Relaxed structures: Pt2Al3

In Pt2Al3, every Al atom was replaced by Si, Ga or In. Each began in the structure of Pt2Al3, and the atoms and the lattice relaxed within its symmetry.

Pt2Al3 (P-3m1), relaxed in PW91 (GPAW):
{"group": "P-3m1", "cell": {"a": 4.242, "c": 5.247}, "sites": [["Al", "1a", 0, 0, 0], ["Al", "2d", "1/3", "2/3", 0.6469], ["Pt", "2d", "1/3", "2/3", 0.1676]]}

Pt2Si3 (P-3m1), unstable to distortion according to a learned potential, relaxed in PW91 (GPAW):
{"group": "P-3m1", "cell": {"a": 4.012, "c": 5.9}, "sites": [["Pt", "2d", "1/3", "2/3", 0.2207], ["Si", "1a", 0, 0, 0], ["Si", "2d", "1/3", "2/3", 0.6386]]}

Pt2Ga3 (P-3m1), relaxed in PW91 (GPAW):
{"group": "P-3m1", "cell": {"a": 4.305, "c": 5.309}, "sites": [["Ga", "1a", 0, 0, 0], ["Ga", "2d", "1/3", "2/3", 0.6437], ["Pt", "2d", "1/3", "2/3", 0.1653]]}

Pt2In3 (P-3m1), relaxed in PW91 (GPAW):
{"group": "P-3m1", "cell": {"a": 4.611, "c": 5.628}, "sites": [["In", "1a", 0, 0, 0], ["In", "2d", "1/3", "2/3", 0.6506], ["Pt", "2d", "1/3", "2/3", 0.1633]]}

Pt2Ga3 (P-3m1), held on the lattice of Pt2Al3, relaxed in PW91 (GPAW):
{"group": "P-3m1", "cell": {"a": 4.242, "c": 5.247}, "sites": [["Ga", "1a", 0, 0, 0], ["Ga", "2d", "1/3", "2/3", 0.6431], ["Pt", "2d", "1/3", "2/3", 0.1653]]}

Pt2Ga3 (P-3m1), held on the lattice of Pt2Al3, relaxed in r2SCAN (our DFT code):
{"group": "P-3m1", "cell": {"a": 4.209, "c": 5.195}, "sites": [["Ga", "1a", 0, 0, 0], ["Ga", "2d", "1/3", "2/3", 0.6437], ["Pt", "2d", "1/3", "2/3", 0.1655]]}
